Computed properties of ZrTaNb2N4 (P-6m2)

The starting structure is that of NbN (P6_3/mmc), with 1/4 of the Nb replaced by Zr and 1/4 of the Nb replaced by Ta in one ordered arrangement.

We optimised the atoms and lattice with plane-wave PBEsol, keeping the symmetry. For comparison we relaxed it with the machine-learned potential PET-OMAD-S.

Computing times, on virtual CPUs of a shared Intel Xeon (Granite Rapids) server
Method | k-points | One run
PBEsol | 15×15×4 | 70 s on 1 CPU
r2SCAN | 15×15×4 | 42 s on 1 CPU
PET-OMAD-S | n/a | under 1 s on 1 CPU
One run is the wall time to compute the 8-atom cell from scratch, at fixed geometry with those k-points, plus any analysis of its bands, orbitals and charges, which differs between methods.

The resistivity is only the part that phonons cause in a perfect, ordered crystal, by the Boltzmann equation with harmonic phonons and no thermal expansion. In tests, half of 39 compounds measured 1.2 to 2 times PBEsol's, in part from their defects. A third measured more, carbides often several times as much, and a few somewhat less. Spin-orbit coupling is left out, and can matter with Ta: in tests with Ta, W, Re, Ir and Pt, leaving it out put the resistivity 4 to 36% low. The mean over directions is the inverse of the mean conductivity, and is near a polycrystal's value.

data_ZrTaNb2N4
_symmetry_space_group_name_H-M 'P-6m2'
_symmetry_Int_Tables_number 187
_cell_length_a 2.994
_cell_length_b 2.994
_cell_length_c 11.049
_cell_angle_alpha 90
_cell_angle_beta 90
_cell_angle_gamma 120
loop_
_atom_site_label
_atom_site_fract_x
_atom_site_fract_y
_atom_site_fract_z
N1 0.6667 0.3333 0.123
N2 0.6667 0.3333 0.3687
Zr1 0 0 0.5
Nb1 0.3333 0.6667 0.2497
Ta1 0 0 0

Property | Method and value
Formation energy (eV/atom) | PBEsol gives −1.432, PET-OMAD-S gives −1.476
Volume per atom (Å³) | PBEsol gives 10.72, PET-OMAD-S gives 10.74
Resistivity from phonons at 300 K (mean over directions), in μΩ cm | PBEsol gives 24.1
Bulk modulus (GPa) | PBEsol gives 325, PET-OMAD-S gives 281

It has no band gap in PBEsol, and the states at the Fermi level are mainly Zr d and Nb d.

At 0 K, PBEsol finds no imaginary vibration in a supercell of 144 atoms.